ScV2B6 (P63/mmc)

This crystal was built from ScV2B6 (P6/mmm) by rearranging the Sc and V atoms into a pattern of space group P63/mmc.

Structure relaxed by r2SCAN in our DFT code. Also run on that structure: the hybrid HSE06 (our DFT code) and RPA@r2SCAN (VASP). Relaxed separately: PBEsol (our DFT code).

Computing times, on virtual CPUs of a shared AMD EPYC server
Method | k-points | One run
r2SCAN (our DFT code) | 7×7×5 | 37 s on 1 CPU
r2SCAN (VASP) | 7×7×5 | not given
PBEsol (our DFT code) | 7×7×5 | 30 s on 1 CPU
LAK (VASP) | 7×7×5 | not given
OFR2 (VASP) | 7×7×5 | not given
HSE06 (our DFT code) | 7×7×5 | 2.8 min on 6 CPUs
HSEsol (our DFT code) | 7×7×5 | 2.7 min on 6 CPUs
RPA@r2SCAN (VASP) | n/a | not given
PBEsol+DMFT (w2dynamics) | 8×8×6 | not given
One run is the wall time to compute the 18-atom cell from scratch, at fixed geometry with those k-points, plus any analysis of its bands, orbitals and charges, which differs between methods. The RPA's time for a cell covers about twenty starts of its program, on the primitive cell and several k-meshes, which count as one run. DMFT's k-points and times are for primitive cells, which can have fewer atoms, and one run covers its bands and all the iterations of its loop.

The RPA's numerical error is about 5 meV per atom in a crystal with a clear gap and 15 in one without, or at times three times that, so it doesn't resolve smaller differences. HSE06 tends to make a metal's bands too wide and its moments too large, so a GGA is often nearer to measurement. The density of states is a broadened average over interpolated bands, and can be 20% or more from the value at the Fermi level itself. The k-mesh alone can make changes of about 3% in the density of states, so its trend here is hardly resolved.

Formation energy (eV/atom): r2SCAN gives −0.828, PBEsol gives −0.846, RPA@r2SCAN gives −0.792
Volume per atom (Å³): r2SCAN gives 8.40, PBEsol gives 8.25
Bulk modulus (GPa): PBEsol gives 261
Density of states within 0.4 eV of E_F (states/eV per atom): r2SCAN gives 0.29, HSE06 gives 0.22, PBEsol gives 0.30
Shear modulus (GPa): PBEsol gives 251
Debye temperature from elasticity (K): PBEsol gives 1177

It has no band gap in r2SCAN, and the states at the Fermi level are mainly V d. It has none in HSE06 or HSEsol either. Dynamical mean-field theory (PBEsol+DMFT in w2dynamics; U = 4.9 eV and J = 0.64 eV on V d) describes the paramagnet at 600 K. Such results depend on U and J. The paramagnet is a Fermi liquid. It has a mass enhancement of 1.2 and no large unscreened d moment.

At 0 K, PBEsol finds no imaginary vibration at the zone centre, though the machine-learned potential PET-OMat-S finds it unstable, with imaginary vibration at the zone centre (down to 122i cm⁻¹). In r2SCAN another ordering, of space group P6/mmm, lies 13 meV/atom lower. In RPA@r2SCAN (VASP), at the r2SCAN geometry, another ordering, of space group P6/mmm, lies 4 meV/atom lower.

{"space_group": "P63/mmc (No. 194)", "abc_angstrom": [5.232, 5.232, 6.378], "angles": [90, 90, 120], "sites": [["B", "12i", 0, 0.3302, 0], ["Sc", "2d", 0.6667, 0.3333, 0.25], ["V", "2c", 0.3333, 0.6667, 0.25], ["V", "2b", 0, 0, 0.25]]}